Relaxed structures: Al2CS

One point defect at a time was put into strained Al2CS: Al vacancy (3-fold site); Al vacancy (4-fold site). The perfect cell has 32 atoms. Its lattice was held, and the atoms relaxed.

Al2CS (Cm), under -1.6% of biaxial strain in the (11-20) plane (on the ordered crystal's own axes), relaxed in PBEsol (Quantum ESPRESSO):
{"group": "Cm", "cell": {"a": 5.854, "b": 3.455, "c": 5.93, "beta": 90.0}, "sites": [["Al", "2a", 0.0002, 0, 0.5597], ["Al", "2a", 0.1662, 0.5, 0.9369], ["C", "2a", 0.1643, 0.5, 0.6175], ["S", "2a", 0.0026, 0, 0.136]]}

A neutral Al vacancy (3-fold site) in Al2CS (Cm), under -1.6% of biaxial strain in the (11-20) plane (on the ordered crystal's own axes), 32-atom cell, spin-polarized, relaxed in PBEsol (Quantum ESPRESSO):
31
Lattice="-5.9302 5.8542 0 -5.9302 -5.8542 0 0 5.8542 6.9105" pbc="T T T"
Al -6.312 -3.918 0
C -8.17 -3.6 0
S -11.08 -0.024 0
Al -8.556 0 0
S -5.023 -0.022 0
C -8.177 1.947 0
Al -6.27 1.881 0
S -5.131 -2.955 1.728
C -8.18 -0.955 1.703
Al -6.27 -0.956 1.665
Al -8.588 2.876 1.698
S -5.127 2.917 1.718
Al -6.304 4.889 1.741
Al -2.662 2.95 1.787
C -8.162 4.751 1.997
Al -8.596 0.025 3.395
S -5.131 -0.002 3.445
C -8.196 1.966 3.441
Al -6.297 1.973 3.444
C -2.265 1.966 3.469
Al -8.596 5.879 3.515
S -5.131 5.852 3.465
Al -6.297 7.827 3.467
C -2.232 4.751 4.913
Al -8.592 2.95 5.123
Al -6.304 -0.965 5.17
S -5.131 2.9 5.182
Al -2.658 2.876 5.212
C -8.18 4.9 5.208
Al -6.27 4.898 5.246
S -5.127 8.771 5.192

A neutral Al vacancy (4-fold site) in Al2CS (Cm), under -1.6% of biaxial strain in the (11-20) plane (on the ordered crystal's own axes), 32-atom cell, spin-polarized, relaxed in PBEsol (Quantum ESPRESSO):
31
Lattice="-5.9302 5.8542 0 -5.9302 -5.8542 0 0 5.8542 6.9105" pbc="T T T"
Al -6.232 1.87 0.018
C -8.153 1.973 0
Al -6.219 -3.842 0.06
S -5.158 -0.08 0.102
S -5.147 -2.818 1.728
C -8.449 -0.949 1.728
Al -8.663 2.9 1.728
S -5.116 2.921 1.728
Al -2.626 2.893 1.728
C -8.19 4.899 1.728
Al -6.281 4.888 1.728
S -5.158 -0.08 3.354
Al -6.232 1.87 3.437
Al -6.219 7.866 3.396
Al -8.576 0 3.483
C -8.153 1.973 3.455
C -2.214 1.963 3.456
Al -8.661 5.846 3.466
S -5.126 5.846 3.459
Al -6.229 -0.933 5.117
Al -8.557 2.918 5.182
S -5.113 2.915 5.165
Al -2.627 2.918 5.184
C -8.152 4.893 5.175
Al -6.229 4.921 5.249
C -2.222 4.893 5.19
S -5.113 8.769 5.201
S -11.056 5.846 6.907
Al -2.731 5.846 6.9
Al -8.576 5.854 6.883
C -2.214 7.818 6.91
